Relaxed structures: Cd3In

In Cd3In, every Cd atom was replaced by Li, Mg, Ag or Pt. Each began in the structure of Cd3In, and the atoms and the lattice relaxed within its symmetry.

Li3In (Pm-3m), unstable to distortion according to a learned potential, relaxed in PBE:
{"group": "Pm-3m", "cell": {"a": 4.236}, "sites": [["In", "1a", 0, 0, 0], ["Li", "3c", 0, 0.5, 0.5]]}

Pt3In (Pm-3m), held on the lattice of Cd3In, relaxed in PBE:
{"group": "Pm-3m", "cell": {"a": 4.576}, "sites": [["In", "1a", 0, 0, 0], ["Pt", "3c", 0, 0.5, 0.5]]}
